Relaxed structures: Al4As3Sb

In Al4As3Sb, every As atom was replaced by N or P. Each began in the structure of Al4As3Sb, and the atoms and the lattice relaxed within its symmetry.

Al4As3Sb (P-4m2), relaxed in BEEF-vdW (VASP):
{"group": "P-4m2", "cell": {"a": 4.155, "c": 11.73}, "sites": [["Al", "2g", 0, 0.5, 0.1197], ["Al", "2g", 0, 0.5, 0.64], ["As", "1b", 0.5, 0.5, 0], ["As", "2e", 0, 0, 0.2397], ["Sb", "1c", 0.5, 0.5, 0.5]]}

Al4N3Sb (P-4m2), unstable to distortion according to a learned potential, relaxed in r2SCAN (VASP):
{"group": "P-4m2", "cell": {"a": 3.106, "c": 11.829}, "sites": [["Al", "2g", 0, 0.5, 0.092], ["Al", "2g", 0, 0.5, 0.725], ["N", "1b", 0.5, 0.5, 0], ["N", "2e", 0, 0, 0.1831], ["Sb", "1c", 0.5, 0.5, 0.5]]}

Al4N3Sb (P-4m2), unstable to distortion according to a learned potential, relaxed in PBEsol (Quantum ESPRESSO):
{"group": "P-4m2", "cell": {"a": 3.108, "c": 11.769}, "sites": [["Al", "2g", 0, 0.5, 0.0929], ["Al", "2g", 0, 0.5, 0.7218], ["N", "1b", 0.5, 0.5, 0], ["N", "2e", 0, 0, 0.1852], ["Sb", "1c", 0.5, 0.5, 0.5]]}

Al4N3Sb (P-4m2), unstable to distortion according to a learned potential, relaxed in BEEF-vdW (VASP):
{"group": "P-4m2", "cell": {"a": 3.122, "c": 12.074}, "sites": [["Al", "2g", 0, 0.5, 0.0911], ["Al", "2g", 0, 0.5, 0.7269], ["N", "1b", 0.5, 0.5, 0], ["N", "2e", 0, 0, 0.1814], ["Sb", "1c", 0.5, 0.5, 0.5]]}

Al4P3Sb (P-4m2), relaxed in r2SCAN (VASP):
{"group": "P-4m2", "cell": {"a": 3.994, "c": 11.279}, "sites": [["Al", "2g", 0, 0.5, 0.1172], ["Al", "2g", 0, 0.5, 0.6475], ["P", "1b", 0.5, 0.5, 0], ["P", "2e", 0, 0, 0.2347], ["Sb", "1c", 0.5, 0.5, 0.5]]}

Al4P3Sb (P-4m2), relaxed in PBEsol (Quantum ESPRESSO):
{"group": "P-4m2", "cell": {"a": 3.988, "c": 11.245}, "sites": [["Al", "2g", 0, 0.5, 0.1173], ["Al", "2g", 0, 0.5, 0.6474], ["P", "1b", 0.5, 0.5, 0], ["P", "2e", 0, 0, 0.2349], ["Sb", "1c", 0.5, 0.5, 0.5]]}

Al4P3Sb (P-4m2), relaxed in BEEF-vdW (VASP):
{"group": "P-4m2", "cell": {"a": 4.021, "c": 11.364}, "sites": [["Al", "2g", 0, 0.5, 0.117], ["Al", "2g", 0, 0.5, 0.6481], ["P", "1b", 0.5, 0.5, 0], ["P", "2e", 0, 0, 0.2343], ["Sb", "1c", 0.5, 0.5, 0.5]]}

Al4P3Sb (P-4m2), held on the lattice of Al4As3Sb, relaxed in r2SCAN (VASP):
{"group": "P-4m2", "cell": {"a": 4.107, "c": 11.591}, "sites": [["Al", "2g", 0, 0.5, 0.1173], ["Al", "2g", 0, 0.5, 0.6467], ["P", "1b", 0.5, 0.5, 0], ["P", "2e", 0, 0, 0.235], ["Sb", "1c", 0.5, 0.5, 0.5]]}

Al4P3Sb (P-4m2), held on the lattice of Al4As3Sb, relaxed in PBEsol (Quantum ESPRESSO):
{"group": "P-4m2", "cell": {"a": 4.104, "c": 11.569}, "sites": [["Al", "2g", 0, 0.5, 0.1174], ["Al", "2g", 0, 0.5, 0.6465], ["P", "1b", 0.5, 0.5, 0], ["P", "2e", 0, 0, 0.2352], ["Sb", "1c", 0.5, 0.5, 0.5]]}

Al4P3Sb (P-4m2), held on the lattice of Al4As3Sb, relaxed in BEEF-vdW (VASP):
{"group": "P-4m2", "cell": {"a": 4.155, "c": 11.731}, "sites": [["Al", "2g", 0, 0.5, 0.1171], ["Al", "2g", 0, 0.5, 0.6472], ["P", "1b", 0.5, 0.5, 0], ["P", "2e", 0, 0, 0.2345], ["Sb", "1c", 0.5, 0.5, 0.5]]}
